Monoclinic Ti2NbGe from first principles

Ti2NbGe was modelled from Ti3Ge (Cmcm) by replacing 33.3% of the Ti by Nb in an ordered pattern.

Method
Structure relaxed by r2SCAN in our DFT code. Relaxed separately: the hybrid HSE06 (our DFT code), PBEsol (our DFT code) and the machine-learned potential PET-MAD-S 1.6.

Computing times, on virtual CPUs of a shared AMD EPYC server
Method | k-points | One run
r2SCAN (our DFT code) | 7×7×8 | 1.8 min on 1 CPU
r2SCAN (GPAW) | 7×7×8 | not given
PBEsol (our DFT code) | 7×7×8 | 74 s on 1 CPU
r2SCAN+D3(BJ)-ATM (our DFT code) | 7×7×8 | 60 s on 1 CPU
HSE06 (our DFT code) | 6×6×7 | 54 s on 6 CPUs
HSE12s (our DFT code) | 6×6×7 | 73 s on 6 CPUs
PET-MAD-S 1.6 | n/a | under 1 s on 1 CPU
One run is the wall time to compute the 8-atom cell from scratch, at fixed geometry with those k-points, plus any analysis of its bands, orbitals and charges, which differs between methods.

HSE06 tends to make a metal's bands too wide and its moments too large, so a GGA is often nearer to measurement. The density of states is a broadened average over interpolated bands, and can be 20% or more from the value at the Fermi level itself.

Structure
The crystal is monoclinic (P21/m). Its primitive cell in JSON:
{"lattice_angstrom": [[3.0428, -4.6313, 0.0], [3.0618, 4.6434, 0.0], [0.0, 0.0, 4.6124]], "species": ["Ti", "Ti", "Ti", "Ti", "Nb", "Nb", "Ge", "Ge"], "fractional": [[0.871, 0.1333, 0.75], [0.129, 0.8667, 0.25], [0.8223, 0.6248, 0.75], [0.1777, 0.3752, 0.25], [0.6248, 0.8329, 0.25], [0.3752, 0.1671, 0.75], [0.3218, 0.6604, 0.75], [0.6782, 0.3396, 0.25]]}

Stability
At 0 K, PBEsol finds no imaginary vibration at the zone centre. Its r2SCAN energy of mixing from Ti3Ge and Nb3Ge in the Cmcm structure is +12 meV/atom.

Properties
Method | Formation energy (eV/atom) | Volume per atom (Å³) | Bulk modulus (GPa) | Density of states within 0.4 eV of E_F (states/eV per atom)
r2SCAN | −0.399 | 16.32 | n/a | 0.77
HSE06 | −0.417 | 16.19 | n/a | 0.52
PBEsol | −0.412 | 15.90 | n/a | 0.87
PET-MAD-S 1.6 | −0.387 | 16.33 | 135 | n/a

It has no band gap in r2SCAN, and the states at the Fermi level are mainly Ti d and Nb d. It has none in HSE06 or HSE12s either.